Co2Cu2In2BiSb (Pm)

Co2Cu2In2BiSb was modelled from CoCuInBi (Pmn21; itself made from NiSi by substitution) by replacing 50% of the Bi by Sb in an ordered pattern.

Method
r2SCAN: meta-GGA DFT, gave the structure
HSE06: hybrid DFT, relaxed for itself
PBEsol: plane-wave DFT, relaxed for itself
PET-OMat-S: machine-learned potential, relaxed for itself

Computing times, on virtual CPUs of a shared AMD EPYC server
Method | k-points | One run
r2SCAN | 10×6×8 | 4.5 min on 1 CPU
PBEsol | 10×6×8 | 3 min on 1 CPU
r2SCAN+rVV10 | 10×6×8 | 2.6 min on 1 CPU
HSE06 | 8×5×7 | 1.8 min on 8 CPUs
PET-OMat-S | n/a | under 1 s on 1 CPU
PBEsol+DMFT (w2dynamics) | 10×6×6 | not given
One run is the wall time to compute the 8-atom cell from scratch, at fixed geometry with those k-points, plus any analysis of its bands, orbitals and charges, which differs between methods. DMFT's k-points and times are for primitive cells, which can have fewer atoms, and one run covers its bands and all the iterations of its loop.

The properties listed below are for a state with no moment on Co. HSE06 tends to make a metal's bands too wide and its moments too large, so a GGA is often nearer to measurement. The density of states is a broadened average over interpolated bands, and can be 20% or more from the value at the Fermi level itself.

Structure
The crystal is monoclinic (Pm). Its primitive cell in extended XYZ format, in Å:
8
Lattice="3.9695 0 0 0 6.5896 -0.0427 0 -0.0337 5.2522" pbc="T T T"
Co 1.985 1.344 1.903
Co 0 5.106 4.469
Cu 0 2.018 3.253
Cu 1.985 4.65 0.696
In 1.985 3.76 3.302
In 0 2.812 0.677
Sb 0 6.056 1.954
Bi 1.985 0.477 4.585

Stability
At 0 K, PBEsol finds no imaginary vibration at the zone centre. In r2SCAN it is unstable against its elements.

Properties
Property | r2SCAN | HSE06 | PBEsol | PET-OMat-S
Formation energy (eV/atom) | 0.199 | 0.240 | 0.090 | 0.128
Volume per atom (Å³) | 17.17 | 17.10 | 16.85 | 17.71
Bulk modulus (GPa) | 106 | n/a | 111 | 88
Density of states within 0.4 eV of E_F (states/eV per atom) | 0.54 | 0.35 | 0.60 | n/a
Shear modulus (GPa) | 43 | n/a | 44 | 32
Debye temperature from elasticity (K) | 272 | n/a | 273 | 236

It has no band gap in r2SCAN. It has none in HSE06 either. Dynamical mean-field theory (PBEsol+DMFT in w2dynamics; U = 7.3 eV and J = 0.88 eV on Co d; a static U of 2 eV on Sb p) describes the paramagnet at 600 K. Such results depend on U and J, and some true Mott insulators stay metals. The paramagnet is a Fermi liquid. It has a mass enhancement of 1.5 and no large unscreened d moment.